Relaxed structures from a DFT study of Zn on Ca's site in CaF2 (Fm-3m)

They can include metastable forms and reference structures, such as a clean host or a free molecule. Learned potentials proposed many of the starting structures, and made any amorphous part.

A periodic cell (Ca19F40Zn), relaxed in r2SCAN:
60
Lattice="-2.7192 5.4383 8.1575 8.1575 5.4383 2.7192 -8.1575 5.4383 -2.7192" pbc="T T T"
F -6.958 6.622 -1.529
F -4.13 6.811 -1.35
Ca -2.697 2.705 0.015
Ca -5.45 5.422 -0.014
Ca 0 5.439 0
Ca -2.718 8.168 -0.015
F -1.191 9.697 1.194
F -4.078 4.065 1.341
F -6.791 6.814 1.298
F -1.356 6.873 1.344
F 1.346 4.005 1.356
F -1.361 4.138 1.377
F 4.046 4.088 1.366
F 1.379 6.741 1.36
F -4.08 6.791 1.377
F 1.432 9.437 1.423
F -4.019 9.505 1.369
Ca -0.019 2.713 2.716
Ca 2.721 5.423 2.725
Ca -2.728 5.452 2.719
Ca -5.437 8.157 2.718
Ca 0.014 8.175 2.7
Ca -2.7 10.896 2.707
F -1.367 6.791 4.036
F -1.37 9.506 4.024
F -1.351 4.069 4.132
F 1.377 4.089 4.081
F -4.088 6.815 4.138
F 1.343 6.812 4.076
F 4.052 6.785 4.072
F 6.743 6.872 4.143
F -6.858 9.504 4.066
F -4.096 9.528 4.076
F 1.353 9.532 4.108
F -4.059 12.249 4.079
F -1.356 12.231 4.113
F -9.681 9.705 4.245
Ca -0.019 5.461 5.448
Ca -2.7 8.151 5.438
Ca 2.718 8.16 5.44
Ca -5.439 10.863 5.431
Ca 0.005 10.891 5.436
Ca -2.735 13.616 5.457
F -1.288 6.893 6.713
F 1.392 6.783 6.805
F -4.066 9.443 6.8
F -6.764 9.526 6.792
F 1.359 9.508 6.816
F 4.085 9.533 6.77
F -1.361 9.584 6.78
F -4.097 12.18 6.797
F 1.361 12.228 6.779
F -1.364 12.318 6.811
F -3.911 6.622 6.961
Ca -0.021 8.143 8.14
Zn -2.722 5.439 8.155
Ca 2.732 10.859 8.173
Ca -0.002 13.608 8.172
F 4.011 9.442 9.461
F 1.413 12.25 9.507

A periodic cell (Ca19F40Zn, charge +2), relaxed in r2SCAN:
60
Lattice="-2.7192 5.4383 8.1575 8.1575 5.4383 2.7192 -8.1575 5.4383 -2.7192" pbc="T T T"
F -4.103 4.054 -1.311
F -4.29 6.834 -1.313
Ca -2.666 2.67 0.016
Zn -0.239 10.611 0.015
Ca -5.364 5.339 0.095
Ca -0.003 5.45 0.071
Ca -2.766 8.132 0.075
F -6.802 6.771 1.162
F -1.358 9.484 1.343
F 1.247 9.806 1.347
F -4.042 4.011 1.413
F -1.361 4.045 1.401
F 1.389 3.967 1.386
F -4.063 6.731 1.402
F 1.38 6.854 1.386
F -4.063 9.501 1.389
F -1.343 6.781 1.619
Ca 2.771 5.446 2.732
Ca -5.419 8.123 2.704
Ca 0.062 8.237 2.736
Ca -2.707 10.884 2.738
Ca -0.061 2.76 2.783
Ca -2.758 5.368 2.771
F 7.106 6.657 4.045
F 1.414 4.022 4.066
F -1.333 4.119 4.139
F -4.02 6.848 4.092
F 1.376 6.757 4.09
F 4.166 6.779 4.099
F -6.775 9.471 4.126
F -1.386 9.51 4.077
F 1.388 9.488 4.112
F -4.155 9.597 4.072
F -1.392 12.273 4.09
F -9.598 9.636 4.167
F -4.106 12.244 4.151
F -1.302 6.853 4.453
Ca 0.178 5.268 5.447
Ca -2.908 8.362 5.441
Ca -0.004 10.908 5.417
Ca 2.746 8.123 5.472
Ca -5.508 10.924 5.498
Ca -2.74 13.599 5.502
F -1.38 6.815 6.293
F 1.363 12.247 6.748
F -3.977 6.753 6.847
F 1.284 6.807 6.829
F -1.372 9.503 6.813
F 1.41 9.581 6.774
F -1.375 12.249 6.827
F 4.082 9.514 6.87
F -4.14 9.582 6.854
F -4.144 12.255 6.914
F -1.554 6.694 7.964
Ca 0.158 8.355 8.141
Ca 2.765 10.936 8.167
Ca -0.01 13.621 8.165
F 1.437 9.561 9.537
F 1.388 12.254 9.507
F 4.091 9.541 9.619

A periodic cell (Ca19F40Zn, charge -2), relaxed in r2SCAN:
60
Lattice="-2.7192 5.4383 8.1575 8.1575 5.4383 2.7192 -8.1575 5.4383 -2.7192" pbc="T T T"
F -6.585 6.996 -1.134
Ca -2.723 2.711 -0.016
Ca -5.429 5.44 0.004
Ca 0.002 5.439 0.001
Ca -2.722 8.168 -0.014
F -4.088 4.069 1.325
F -1.371 4.114 1.31
F -4.088 6.81 1.326
F -1.37 6.764 1.31
F 1.311 4.113 1.372
F 3.999 4.096 1.387
F -6.801 6.783 1.448
F 1.311 6.765 1.373
F 3.999 6.783 1.386
F -4.168 9.535 1.354
F -1.59 9.316 1.58
F 1.576 9.318 1.587
Ca -0.013 2.711 2.725
Ca -2.717 5.44 2.661
Ca 2.662 5.439 2.719
Ca -5.437 8.159 2.72
Ca -0.015 8.168 2.724
Ca -2.722 10.877 2.728
F -9.288 9.318 3.865
F -1.385 4.096 3.998
F -4.071 6.782 3.99
F -1.383 6.784 4
F 1.326 4.069 4.091
F 1.325 6.81 4.09
F 3.991 6.784 4.073
F -6.708 9.534 4.086
F -4.043 9.507 4.069
F -4.043 12.249 4.069
F -1.332 9.535 4.162
F 1.354 9.534 4.168
F -1.332 12.221 4.161
F 6.569 7.001 4.296
Ca 0.005 5.437 5.432
Ca -2.703 8.149 5.434
Ca 2.72 8.159 5.439
Ca -5.378 10.877 5.44
Ca -2.701 13.606 5.436
Ca 0.002 10.879 5.498
F -4.293 7 6.57
F -1.133 6.996 6.585
F 4.087 9.534 6.709
F 1.448 6.784 6.805
F -6.716 9.535 6.773
F 1.372 9.507 6.833
F -4.027 9.552 6.786
F -1.345 9.551 6.849
F -6.716 12.221 6.773
F -4.028 12.203 6.786
F -1.346 12.202 6.849
F 1.373 12.248 6.833
Ca 0.005 8.149 8.175
Ca 2.712 10.879 8.155
Ca 0.006 13.605 8.172
F 3.861 9.314 9.285
Zn 5.434 10.874 10.873

A periodic cell (Ca19F40Zn, charge -1, atomic moments summing to 0.7 μB), relaxed in r2SCAN:
60
Lattice="-2.7192 5.4383 8.1575 8.1575 5.4383 2.7192 -8.1575 5.4383 -2.7192" pbc="T T T"
F -6.715 6.876 -1.272
Ca -2.709 2.704 -0.008
Ca -5.443 5.439 -0.016
Ca -2.709 8.177 -0.009
F -4.082 4.072 1.341
F -1.365 4.097 1.338
F -4.082 6.802 1.34
F -1.364 6.786 1.338
F 1.339 4.096 1.363
F 4.04 4.089 1.371
F -6.798 6.797 1.398
F 1.339 6.784 1.364
F 4.039 6.797 1.371
F -1.445 9.446 1.438
F 1.439 9.445 1.441
F -4.116 9.522 1.358
Ca -0.007 2.703 2.708
Ca -2.722 5.439 2.693
Ca 2.695 5.442 2.721
Ca -5.438 8.159 2.718
Ca -0.007 8.178 2.709
Ca -2.703 10.88 2.713
F -1.371 4.084 4.037
F -4.078 6.797 4.04
F -1.372 6.792 4.04
F -9.43 9.443 3.996
F 1.342 4.079 4.081
F 1.342 6.808 4.081
F 4.042 6.79 4.079
F -6.759 9.522 4.078
F -4.06 9.517 4.074
F -1.347 9.522 4.117
F 1.361 9.529 4.115
F -4.06 12.247 4.074
F -1.346 12.231 4.117
F 6.715 6.875 4.157
Ca -0.014 5.441 5.443
Ca -2.711 8.141 5.447
Ca 2.719 8.159 5.437
Ca -5.413 10.88 5.434
Ca -2.711 13.615 5.446
Ca 0.003 10.877 5.462
F -4.16 6.874 6.711
F -1.278 6.871 6.72
F 1.396 6.79 6.796
F -6.758 9.527 6.785
F -4.057 9.534 6.792
F -1.353 9.533 6.817
F 1.364 9.51 6.815
F 4.078 9.528 6.76
F -6.756 12.235 6.784
F -4.058 12.223 6.791
F -1.354 12.222 6.818
F 1.363 12.24 6.815
Zn -2.722 5.438 8.154
Ca -0.009 8.141 8.165
Ca -2.719 10.879 8.157
Ca 2.725 10.878 8.171
Ca -0.009 13.616 8.164
F 4.001 9.446 9.434

A periodic cell (Ca19F40Zn, charge +1, atomic moments summing to 1 μB), relaxed in r2SCAN:
60
Lattice="-2.7192 5.4383 8.1575 8.1575 5.4383 2.7192 -8.1575 5.4383 -2.7192" pbc="T T T"
F -4.061 4.057 -1.334
F -4.224 6.82 -1.329
Ca -2.652 2.672 0.022
Ca -5.378 5.336 0.046
Ca -0.002 5.446 0.023
Ca -2.753 8.13 0.034
Zn -0.203 10.64 -0.008
F 1.188 1.196 0.461
F -6.805 6.785 1.143
F -1.321 9.538 1.304
F -4.028 4.038 1.394
F 1.381 3.98 1.374
F -1.355 4.09 1.382
F -4.085 6.759 1.394
F -1.357 6.814 1.429
F 1.371 6.795 1.38
F -4.063 9.505 1.373
F 1.297 9.605 1.382
Ca -0.068 2.756 2.732
Ca 2.743 5.44 2.726
Ca -5.445 8.149 2.702
Ca -2.71 10.889 2.727
Ca -2.715 5.446 2.773
Ca 0.014 8.166 2.757
F -1.35 4.088 4.133
F 1.365 4.058 4.072
F 6.918 6.711 4.089
F -4.079 6.841 4.106
F 1.383 6.777 4.093
F 4.122 6.784 4.081
F -6.824 9.502 4.094
F -4.121 9.55 4.072
F -1.374 9.531 4.065
F 1.375 9.504 4.11
F -4.076 12.242 4.112
F -1.372 12.268 4.103
F -1.345 6.821 4.223
F -9.634 9.678 4.186
Ca 0.059 5.389 5.446
Ca -2.787 8.24 5.43
Ca 0.001 10.903 5.417
Ca 2.749 8.149 5.455
Ca -5.47 10.887 5.46
Ca -2.741 13.615 5.478
F -1.278 6.909 6.67
F 1.361 6.811 6.817
F -4.093 9.515 6.817
F 4.091 9.534 6.842
F -1.358 9.561 6.796
F 1.404 9.574 6.779
F -4.129 12.235 6.839
F -1.376 12.292 6.822
F 1.343 12.26 6.753
F -3.917 6.688 6.888
Ca 0.103 8.286 8.115
Ca 2.753 10.916 8.167
Ca -0.024 13.632 8.186
F 1.401 9.55 9.525
F 1.401 12.255 9.508
F 4.076 9.518 9.589

A periodic cell (Ca19F40Zn), relaxed in r2SCAN:
60
Lattice="-2.7192 5.4383 8.1575 8.1575 5.4383 2.7192 -8.1575 5.4383 -2.7192" pbc="T T T"
F -6.948 6.612 -1.486
F -4.115 6.795 -1.338
Ca -2.691 2.689 0.032
Ca -5.436 5.407 0
Ca 0.016 5.42 0.014
Ca -2.699 8.16 -0.009
F -1.161 9.709 1.184
F -6.774 6.8 1.322
F 1.356 3.99 1.37
F -4.066 4.055 1.355
F -1.345 4.139 1.393
F 4.046 4.068 1.38
F 1.386 6.727 1.375
F -4.065 6.777 1.39
F -1.344 6.873 1.366
F 1.453 9.43 1.427
F -4.001 9.488 1.385
Ca -0.006 2.696 2.736
Ca -2.711 5.439 2.736
Ca 2.734 5.412 2.737
Ca -5.424 8.141 2.734
Ca 0.034 8.171 2.706
Ca -2.68 10.886 2.711
F -1.359 9.487 4.032
F -1.337 4.051 4.145
F 1.391 4.078 4.097
F -1.348 6.778 4.076
F 1.351 6.796 4.092
F 4.056 6.766 4.087
F -6.843 9.488 4.082
F -4.078 9.51 4.091
F 1.366 9.519 4.122
F -4.058 12.228 4.09
F -1.343 12.211 4.133
F -4.075 6.794 4.153
F 6.737 6.894 4.18
F -9.667 9.643 4.246
Ca 2.732 8.144 5.45
Ca -5.428 10.844 5.446
Ca -0.008 5.436 5.466
Ca -2.692 8.127 5.458
Ca 0.019 10.873 5.451
Ca -2.725 13.588 5.467
F -1.336 6.805 6.796
F 1.38 6.769 6.816
F -4.049 9.423 6.816
F -6.747 9.51 6.806
F -1.342 9.532 6.79
F 1.369 9.485 6.831
F 4.098 9.518 6.774
F -4.082 12.153 6.815
F 1.376 12.209 6.795
F -1.35 12.277 6.825
F -3.932 6.602 6.979
Zn -2.669 5.447 8.138
Ca -0.011 8.123 8.163
Ca 2.739 10.84 8.193
Ca 0.011 13.584 8.187
F 4.007 9.401 9.44
F 1.417 12.234 9.522

A periodic cell (Ca19F40Zn), relaxed in r2SCAN:
60
Lattice="-2.7192 5.4383 8.1575 8.1575 5.4383 2.7192 -8.1575 5.4383 -2.7192" pbc="T T T"
F -4.088 4.075 -1.359
F -6.857 6.735 -1.428
F -4.091 6.804 -1.358
Zn 0.009 0.008 0.006
Ca -2.698 2.695 0.004
Ca -5.448 5.437 -0.023
Ca 0.001 5.439 0
Ca -2.698 8.182 0.003
F -6.791 6.798 1.337
F -1.297 9.577 1.304
F 1.308 9.571 1.305
F -4.074 4.076 1.361
F -1.357 4.07 1.367
F 1.366 4.066 1.358
F -4.074 6.8 1.364
F -1.356 6.81 1.365
F 1.368 6.807 1.357
F -4.059 9.518 1.365
Ca 0.003 2.697 2.702
Ca -2.724 5.439 2.723
Ca 2.724 5.439 2.725
Ca -5.439 8.158 2.719
Ca 0.004 8.182 2.699
Ca -2.694 10.877 2.708
F 6.856 6.746 4.031
F -1.357 4.074 4.092
F 1.362 4.079 4.076
F -4.083 6.799 4.102
F -1.359 6.803 4.086
F 1.362 6.801 4.076
F 4.099 6.797 4.085
F -6.819 9.518 4.074
F -4.081 9.515 4.082
F -1.359 9.512 4.069
F 1.365 9.519 4.062
F -9.583 9.585 4.141
F -4.08 12.24 4.083
F -1.36 12.241 4.07
Ca 2.721 8.159 5.438
Ca -5.441 10.875 5.434
Ca 0.006 10.88 5.435
Ca -0.023 5.441 5.45
Ca -2.72 8.135 5.459
Ca -2.722 13.621 5.461
F -1.41 6.752 6.845
F 1.345 6.798 6.794
F -4.084 9.503 6.801
F -1.36 9.514 6.793
F 1.357 9.515 6.797
F 4.075 9.519 6.815
F -4.085 12.242 6.8
F 1.357 12.24 6.795
F -1.362 12.252 6.793
F -4.014 6.733 6.866
Ca -0.018 8.136 8.154
Ca 2.733 10.875 8.184
Ca -0.019 13.621 8.156
F 1.367 9.513 9.517
F 1.375 12.242 9.515
F 4.125 9.564 9.571

A periodic cell (Ca19F40Zn, charge -1, atomic moments summing to 0.7 μB), relaxed in r2SCAN:
60
Lattice="-2.7192 5.4383 8.1575 8.1575 5.4383 2.7192 -8.1575 5.4383 -2.7192" pbc="T T T"
F -4.059 6.786 -1.352
F -4.07 4.083 -1.349
F -6.717 6.892 -1.23
Ca -2.735 2.706 0.022
Ca -5.471 5.439 0.013
Ca -0.024 5.442 0.022
Ca -2.743 8.166 0.017
F -4.107 4.072 1.372
F -1.385 4.105 1.365
F 1.319 4.104 1.383
F 4.035 4.082 1.39
F -6.826 6.789 1.429
F -4.108 6.799 1.364
F -1.39 6.789 1.361
F 1.315 6.786 1.388
F 4.018 6.792 1.392
F -4.137 9.519 1.38
F -1.455 9.455 1.442
F 1.405 9.451 1.451
Ca -0.027 2.701 2.728
Ca -2.747 5.436 2.715
Ca 2.672 5.435 2.741
Ca -5.462 8.152 2.739
Ca -0.032 8.175 2.734
Ca -2.733 10.876 2.735
F -1.394 4.081 4.076
F 1.321 4.074 4.108
F -4.103 6.786 4.065
F -1.398 6.789 4.059
F 1.314 6.801 4.106
F 4.006 6.788 4.099
F -9.496 9.474 4.052
F -6.801 9.519 4.101
F -4.097 9.509 4.096
F -1.377 9.52 4.131
F 1.333 9.519 4.133
F -4.087 12.239 4.094
F -1.371 12.227 4.145
F 6.665 6.892 4.203
Ca -0.037 5.441 5.463
Ca -2.737 8.146 5.466
Ca 2.694 8.159 5.461
Ca -5.436 10.876 5.459
Ca -0.022 10.871 5.485
Ca -2.735 13.6 5.461
F -4.184 6.87 6.734
F -1.299 6.872 6.731
F 1.373 6.786 6.82
F -4.085 9.535 6.816
F -1.383 9.538 6.836
F 1.34 9.511 6.834
F 4.056 9.52 6.802
F -4.081 12.233 6.812
F -1.376 12.232 6.839
F 1.339 12.242 6.843
Zn -2.753 16.228 8.113
Ca -0.035 8.143 8.187
Ca 2.695 10.877 8.189
Ca -0.034 13.608 8.192
F 4.016 9.478 9.492

A periodic cell (Ca38F78Zn), relaxed in r2SCAN:
117
Lattice="-8.1575 5.4383 8.1575 -8.1575 -8.1575 5.4383 8.1575 5.4383 8.1575" pbc="T T T"
Zn -0.005 -0.002 0.003
F -1.208 -1.209 1.21
Ca -2.698 0.024 2.702
F -1.363 -1.363 4.028
F 1.363 1.36 4.018
F -4.077 -4.077 4.073
F -4.075 -1.348 4.078
F -4.075 1.367 4.076
F -1.36 1.361 4.107
Ca -5.456 -5.453 5.415
Ca -2.721 -2.715 5.434
Ca -5.436 0.009 5.439
Ca -0.002 0 5.431
Ca -2.728 2.725 5.442
Ca 2.718 2.717 5.425
F -6.954 -6.951 6.642
F -6.791 -4.128 6.8
F -4.082 -4.08 6.79
F -6.8 -1.358 6.799
F -4.077 -1.356 6.797
F -1.358 -1.356 6.799
F -6.792 1.413 6.792
F -4.083 1.364 6.808
F -1.359 1.362 6.808
F 1.359 1.359 6.775
F -4.137 4.078 6.796
F -1.382 4.082 6.802
F 1.347 4.079 6.795
F 4.049 4.083 6.799
F -6.954 4.236 6.952
Ca -8.178 -5.457 8.138
Ca -5.435 -2.723 8.156
Ca -8.152 0.008 8.156
Ca -2.721 0.001 8.163
Ca -5.458 2.738 8.179
Ca 0.003 2.717 8.16
F -9.517 -4.075 9.514
F -6.803 -4.086 9.513
F -4.075 -4.081 9.516
F -6.794 -1.371 9.517
F -4.076 -1.367 9.521
F -9.514 -1.337 9.517
F -6.796 1.331 9.52
F -9.513 1.418 9.516
F -4.079 1.363 9.52
F -1.352 1.356 9.524
F 1.368 1.36 9.513
F -4.048 4.08 9.514
F -1.342 4.079 9.516
F 1.383 4.083 9.516
F 4.14 4.082 9.52
F -1.363 -1.353 9.566
F -6.752 4.032 9.56
Ca -8.157 -2.721 10.874
Ca -2.697 -2.74 10.894
Ca -10.87 0.013 10.873
Ca -5.427 -0.003 10.88
Ca 0.025 -0.016 10.894
Ca -8.133 2.738 10.86
Ca -2.714 2.709 10.879
Ca 2.731 2.726 10.873
Ca -5.456 5.413 10.856
Ca 0 5.442 10.879
F -12.202 -1.356 12.24
F -9.497 -1.356 12.235
F -6.774 -1.361 12.239
F -4.016 -1.358 12.232
F -4.069 1.349 12.248
F -1.356 1.304 12.234
F -9.511 1.366 12.232
F -6.792 1.362 12.238
F 1.361 1.393 12.237
F -4.079 4.07 12.231
F -1.358 4.057 12.237
F 1.364 4.094 12.234
F -4.087 6.787 12.225
F -1.361 6.798 12.236
F 1.353 6.808 12.242
F -6.801 4.08 12.263
F -1.202 -1.511 12.387
Ca -10.882 -2.717 13.595
Ca -5.43 -2.717 13.596
Ca -8.155 0.005 13.595
Ca -2.697 -0.019 13.619
Ca -5.433 2.713 13.598
Ca 0.006 2.716 13.596
Ca -2.721 5.437 13.588
Ca -0.022 8.179 13.614
F -9.517 1.361 14.943
F -4.072 6.803 14.944
F -1.403 9.478 14.911
F -12.294 -1.354 14.954
F -9.54 -1.359 14.954
F -6.811 -1.356 14.956
F -4.108 -1.36 14.957
F -1.401 -1.32 14.996
F -6.799 1.363 14.979
F -4.07 1.357 14.963
F -1.354 1.384 14.954
F -6.797 4.08 14.953
F -4.077 4.079 14.956
F -1.356 4.08 14.954
F -1.355 6.775 14.958
Ca -10.886 -0.001 16.31
Ca -5.44 0.007 16.326
Ca -8.161 2.723 16.321
Ca -2.72 2.722 16.323
Ca -5.433 5.447 16.312
Ca -2.7 8.178 16.291
F -9.517 1.36 17.647
F -6.802 4.079 17.648
F -6.796 1.361 17.731
F -4.087 1.373 17.687
F -4.079 4.09 17.677
F -4.069 6.81 17.665
Ca -5.456 2.747 19.054
F -6.745 4.135 20.344

A periodic cell (Ca38F78Zn, charge +2), relaxed in r2SCAN:
117
Lattice="-8.1575 5.4383 8.1575 -8.1575 -8.1575 5.4383 8.1575 5.4383 8.1575" pbc="T T T"
F -1.383 -1.392 1.337
Ca -2.709 -0.028 2.738
F 1.355 1.364 3.888
F -4.038 -4.034 4.047
F -4.083 -1.367 4.078
F -1.343 -1.342 4.081
F -4.073 1.323 4.083
F -1.36 1.361 4.077
F -6.964 -6.933 5.224
Ca -5.279 -5.271 5.411
Ca -2.694 -2.684 5.444
Ca -5.448 -0.012 5.443
Ca 2.722 2.736 5.419
Ca 0 -0.006 5.455
Ca -2.701 2.668 5.46
F 1.373 1.354 6.727
F -9.189 -6.948 6.756
F -6.775 -4.254 6.811
F -4.043 -4.033 6.812
F -6.804 -1.412 6.812
F -4.087 -1.354 6.801
F -1.349 -1.365 6.802
F -1.348 1.341 6.796
F -6.799 1.375 6.813
F -4.107 1.364 6.81
F -4.055 4.024 6.835
F -1.376 4.087 6.809
F 1.366 4.079 6.793
F 4.093 4.072 6.795
F -6.875 4.176 6.879
Ca -2.759 0.008 8.144
Ca -0.011 2.746 8.133
Ca -8.229 -5.373 8.233
Ca -5.436 -2.706 8.19
Ca -8.158 0.01 8.176
Ca -5.473 2.74 8.174
Ca -2.744 5.438 8.186
Ca 2.726 5.432 8.155
F -9.529 -4.061 9.55
F -6.818 -4.057 9.529
F -4.081 -4.075 9.52
F -9.53 -1.357 9.524
F -4.069 -1.353 9.535
F -6.796 -1.318 9.53
F -1.331 -1.327 9.509
F 1.306 1.326 9.478
F -9.523 1.356 9.543
F -4.118 1.375 9.524
F -1.444 1.428 9.485
F -6.818 1.461 9.54
F -4.142 4.089 9.548
F -1.388 4.096 9.524
F 1.345 4.066 9.516
F 4.073 4.068 9.521
F -6.948 4.392 9.528
Ca -0.2 0.174 10.838
Ca -8.163 -2.694 10.901
Ca -2.719 -2.704 10.893
Ca -10.869 -0.008 10.871
Ca -5.444 0.016 10.901
Ca -8.174 2.724 10.919
Ca -2.765 2.747 10.889
Ca 2.701 2.728 10.859
Ca -0.014 5.434 10.888
Ca -5.388 5.364 10.984
F -12.312 -1.373 12.246
F -4.055 -1.358 12.247
F 1.342 1.291 12.226
F 1.353 4.048 12.243
F -9.557 -1.36 12.257
F -6.802 -1.357 12.255
F -1.279 -1.41 12.271
F -4.08 1.345 12.266
F -9.518 1.359 12.263
F -6.804 1.365 12.262
F -1.411 1.393 12.26
F -6.78 4.062 12.331
F -4.075 4.054 12.289
F -1.36 4.073 12.251
F -4.074 6.776 12.263
F -1.355 6.807 12.254
F 1.354 6.801 12.252
Ca -8.169 -0.013 13.61
Ca -2.691 -0.033 13.598
Ca -0.003 2.708 13.612
Ca -2.692 5.433 13.619
Ca 0.006 8.156 13.617
Ca -5.432 2.673 13.659
F -9.588 -1.36 14.975
F -6.789 -1.38 14.962
F -3.982 -1.381 14.964
F -12.443 -1.333 14.988
F -9.531 1.342 14.98
F -6.813 1.336 14.99
F -4.065 1.328 14.97
F -1.363 1.316 14.97
F -4.081 4.081 14.973
F -1.346 4.063 14.968
F -4.08 6.801 14.953
F -1.36 6.811 14.973
F -1.34 9.545 15.039
F -6.802 4.065 15.174
Ca -10.895 -0.008 16.349
Ca -5.426 -0.05 16.308
Ca -8.223 2.65 16.319
Ca -2.715 2.719 16.31
Ca -5.392 5.489 16.298
Ca -2.752 8.127 16.325
Zn -0.255 10.602 16.35
F -4.026 1.277 17.657
F -9.526 1.355 17.729
F -6.767 1.382 17.691
F -4.118 4.03 17.675
F -4.1 6.779 17.683
F -6.777 4.099 18.021
Ca -5.271 2.522 19.017
F -6.823 4.063 19.861

A periodic cell (Ca38F78Zn, charge -2), relaxed in r2SCAN:
117
Lattice="-8.1575 5.4383 8.1575 -8.1575 -8.1575 5.4383 8.1575 5.4383 8.1575" pbc="T T T"
F -1.595 -1.59 1.588
Ca -2.723 0.001 2.719
F -4.068 -4.071 4.07
F -4.094 -1.356 4.093
F -4.089 1.368 4.086
F -1.349 -1.353 4.152
F -1.356 1.347 4.171
F 1.358 1.346 4.168
Ca -5.437 -5.442 5.44
Ca -2.719 -2.707 5.425
Ca -5.444 0.01 5.447
Ca -2.713 2.713 5.448
Ca 2.714 2.716 5.444
Ca 0.001 0 5.462
F -6.568 3.856 6.57
F -4.067 -4.068 6.798
F -6.806 -4.009 6.793
F -6.788 -1.36 6.8
F -4.078 -1.359 6.798
F -1.369 -1.361 6.8
F -6.803 1.287 6.805
F -4.066 1.344 6.799
F -1.357 1.36 6.844
F 1.363 1.361 6.847
F -3.989 4.083 6.803
F -1.33 4.069 6.803
F 1.331 4.071 6.802
F 3.989 4.083 6.808
F -6.572 -6.583 7.023
Ca -5.442 -2.731 8.149
Ca -8.155 -5.451 8.158
Ca -8.159 -0.028 8.154
Ca -2.715 -0.011 8.171
Ca -5.434 2.721 8.155
Ca -0.001 2.715 8.176
Ca 2.692 5.439 8.16
F -1.349 -1.365 9.448
F -9.52 -4.088 9.524
F -6.794 -4.087 9.527
F -4.087 -4.084 9.508
F -9.518 -1.404 9.522
F -6.796 -1.403 9.517
F -4.092 -1.361 9.504
F -9.512 1.269 9.502
F -6.806 1.268 9.507
F -4.067 1.353 9.521
F -1.367 1.368 9.528
F 1.363 1.366 9.525
F -3.99 4.086 9.512
F -1.33 4.084 9.526
F 1.328 4.083 9.527
F 3.992 4.089 9.512
F -6.565 3.854 9.733
Ca -8.157 -2.738 10.87
Ca -2.724 -2.716 10.878
Ca -10.872 -0.009 10.872
Ca -5.44 -0.009 10.87
Ca -0.003 -0.005 10.891
Ca -8.155 2.724 10.864
Ca -2.717 2.728 10.884
Ca 2.715 2.729 10.882
Ca -5.434 5.436 10.876
Ca 0 5.458 10.884
F -1.593 -1.133 12.02
F -12.152 -1.368 12.242
F -9.486 -1.363 12.227
F -6.828 -1.364 12.228
F -4.168 -1.366 12.242
F -9.52 1.354 12.229
F -6.79 1.352 12.226
F -4.09 1.367 12.233
F -1.351 1.452 12.247
F -4.066 4.081 12.249
F -1.361 4.122 12.237
F 1.36 4.123 12.232
F -4.07 6.804 12.245
F -1.364 6.807 12.226
F 1.363 6.807 12.229
F 1.354 1.448 12.252
F -6.808 4.085 12.306
Ca -10.851 -2.719 13.594
Ca -8.157 0.005 13.578
Ca -2.724 -0.002 13.599
Ca -5.442 2.731 13.583
Ca 0.002 2.747 13.601
Ca -2.716 5.45 13.605
Ca -0.002 8.169 13.595
F -1.594 9.295 14.724
F -12.149 -1.363 14.946
F -9.521 1.36 14.907
F -6.801 1.361 14.91
F -1.355 1.432 14.949
F -9.49 -1.351 14.952
F -4.169 -1.362 14.951
F -6.828 -1.349 14.951
F -4.092 1.376 14.955
F -6.788 4.081 14.954
F -4.08 4.079 14.956
F -1.369 4.079 14.954
F -1.351 6.726 14.961
F -4.091 6.787 14.956
F -1.589 -1.138 15.183
Ca -10.872 0.004 16.309
Ca -5.445 0.007 16.307
Ca -8.158 2.72 16.292
Ca -2.714 2.709 16.306
Ca -5.439 5.426 16.329
Ca -2.722 8.16 16.315
Zn -0.008 10.867 16.31
F -9.515 1.374 17.584
F -6.802 1.373 17.583
F -6.808 4.073 17.604
F -4.069 1.353 17.668
F -4.064 4.076 17.661
F -4.09 6.79 17.684
Ca -5.436 2.719 19.035
F -6.568 4.304 20.171
